Relaxed structures: WMoGe2Si2

The amount of Ga in WMoGe2Si2 was varied, by putting it in place of one Ge atom (next to 1 Mo, 5 Si and 4 W) in cells of 48, 24 and 12 atoms. In each cell the atoms and the lattice relaxed.

WMoGe2Si2 (P4mm), relaxed in PBEsol (GPAW):
{"group": "P4mm", "cell": {"a": 3.252, "c": 8.011}, "sites": [["Ge", "1a", 0, 0, 0.6662], ["Ge", "1b", 0.5, 0.5, 0.1642], ["Mo", "1a", 0, 0, 0.9968], ["Si", "1a", 0, 0, 0.3376], ["Si", "1b", 0.5, 0.5, 0.8384], ["W", "1b", 0.5, 0.5, 0.4967]]}

WMoGe2Si2 (P4mm), relaxed in TPSS (VASP):
{"group": "P4mm", "cell": {"a": 3.257, "c": 8.043}, "sites": [["Ge", "1a", 0, 0, 0.666], ["Ge", "1b", 0.5, 0.5, 0.1649], ["Mo", "1a", 0, 0, 0.9964], ["Si", "1a", 0, 0, 0.338], ["Si", "1b", 0.5, 0.5, 0.8383], ["W", "1b", 0.5, 0.5, 0.4964]]}

Ga substituting for Ge (next to 1 Mo, 5 Si and 4 W) in WMoGe2Si2 (P4mm), 6.25% Ga, relaxed in PBEsol (GPAW):
{"group": "I4mm", "cell": {"a": 9.189, "c": 16.056}, "sites": [["Ga", "2a", 0, 0, 0.3342], ["Ge", "2a", 0, 0, 0.8333], ["Ge", "4b", 0, 0.5, 0.3334], ["Ge", "8c", 0.249, 0.249, 0.3331], ["Ge", "8d", 0, 0.2493, 0.0822], ["Ge", "8d", 0, 0.2504, 0.5822], ["Mo", "2a", 0, 0, 0.4998], ["Mo", "2a", 0, 0, 0.9985], ["Mo", "4b", 0, 0.5, 0.4983], ["Mo", "8c", 0.2497, 0.2497, 0.9984], ["Si", "2a", 0, 0, 0.1715], ["Si", "2a", 0, 0, 0.6687], ["Si", "4b", 0, 0.5, 0.1686], ["Si", "8c", 0.2499, 0.2499, 0.6686], ["Si", "8d", 0, 0.248, 0.4189], ["Si", "8d", 0, 0.2501, 0.919], ["W", "8d", 0, 0.2494, 0.7485], ["W", "8d", 0, 0.2527, 0.2475]]}

Ga substituting for Ge (next to 1 Mo, 5 Si and 4 W) in WMoGe2Si2 (P4mm), 12.5% Ga, relaxed in PBEsol (GPAW):
{"group": "I4mm", "cell": {"a": 6.494, "c": 16.087}, "sites": [["Ga", "2a", 0, 0, 0.3342], ["Ge", "2a", 0, 0, 0.8338], ["Ge", "4b", 0, 0.5, 0.333], ["Ge", "8c", 0.2493, 0.2493, 0.0821], ["Mo", "2a", 0, 0, 0.4996], ["Mo", "2a", 0, 0, 0.9984], ["Mo", "4b", 0, 0.5, 0.4984], ["Si", "2a", 0, 0, 0.1716], ["Si", "2a", 0, 0, 0.6685], ["Si", "4b", 0, 0.5, 0.1685], ["Si", "8c", 0.2477, 0.2477, 0.4188], ["W", "8c", 0.248, 0.248, 0.7476]]}

Ga substituting for Ge (next to 1 Mo, 5 Si and 4 W) in WMoGe2Si2 (P4mm), 25% Ga, relaxed in PBEsol (GPAW):
12
Lattice="-3.2411 3.2411 0 -3.2411 -3.2411 0 3.2411 0 8.0803" pbc="T T T"
Ge -1.621 -1.621 1.327
Ge -1.621 1.621 1.327
Si -3.241 0 2.719
Si 0 0 2.76
W -1.621 -1.621 3.988
W -1.621 1.621 3.988
Ge -3.241 0 5.381
Ga 0 0 5.417
Si -1.621 -1.621 6.765
Si -1.621 1.621 6.765
Mo -3.241 0 8.058
Mo 0 0 8.068

Ga substituting for Ge (next to 1 Mo, 5 Si and 4 W) in WMoGe2Si2 (P4mm), 25% Ga, relaxed in TPSS (VASP):
12
Lattice="-3.2432 3.2432 0 -3.2432 -3.2432 0 3.2432 0 8.1076" pbc="T T T"
Ge -1.622 -1.622 1.338
Ge -1.622 1.622 1.338
Si -3.243 0 2.731
Si 0 0 2.775
W -1.622 -1.622 4.004
W -1.622 1.622 4.004
Ge -3.243 0 5.4
Ga 0 0 5.433
Si -1.622 -1.622 6.779
Si -1.622 1.622 6.779
Mo -3.243 0 8.082
Mo 0 0 8.09
